Mg3ZnS2Te2 (R3m)

Mg3ZnS2Te2 was built from Cd3HgS2Te2 (R3m; itself made from CdS by substitution) by replacing Hg by Zn, then replacing Cd by Mg.

How was it computed?
Our DFT code relaxed the cell in HSE06, with our DFT code's soft PAW datasets, plane waves to 420 eV, Gaussian smearing of 0.1 eV, and energies, forces and stresses corrected to twice the k-points along each axis by r2SCAN's change. A copy was also relaxed with r2SCAN (our DFT code).

Computing times, on virtual CPUs of a shared AMD EPYC server
Method | k-points | One run
HSE06 (our DFT code) | 5×5×5 | 70 s on 4 CPUs
r2SCAN (our DFT code) | 11×11×11 | 5 min on 1 CPU
One run is the wall time to compute the 8-atom cell from scratch, at fixed geometry with those k-points, plus any analysis of its bands, orbitals and charges, which differs between methods. Semilocal runs correct the energies, forces and stresses of HSE06 (our DFT code) for a coarse k-mesh, and a single run's time leaves them out.

Spin-orbit coupling is left out of the properties listed below, though the crystal holds Te. The formation energy's elemental references include the S8 molecule.

Where are the atoms?
The crystal is trigonal (R3m). Its primitive cell in JSON:
{"lattice_angstrom": [[-4.2297, 0.0, 0.0], [2.1148, -3.663, 0.0], [2.1148, 1.221, 13.8709]], "species": ["S", "S", "Mg", "Mg", "Mg", "Te", "Te", "Zn"], "fractional": [[0.878, 0.939, 0.8169], [0.8716, 0.4358, 0.3075], [0.5136, 0.2568, 0.7703], [0.9896, 0.4948, 0.4843], [0.506, 0.753, 0.259], [0.3791, 0.1895, 0.5686], [0.3713, 0.6856, 0.0569], [0.9909, 0.9955, 0.9864]]}

What is known of its stability?
At 0 K, the machine-learned potential PET-OMat-S finds no imaginary vibration in a supercell of 32 atoms.

What does the calculation predict?
Method | Band gap (eV) | Formation energy (eV/atom) | Volume per atom (Å³)
HSE06 | 2.30 | −1.139 | 26.86
r2SCAN | 2.05 | −1.176 | 26.78

In HSE06 the gap is direct. Local-orbital LDA in the program CP2K disagrees on the band gap, giving 1.11 eV. PBEsol in our DFT code disagrees on the band gap, giving 1.38 eV.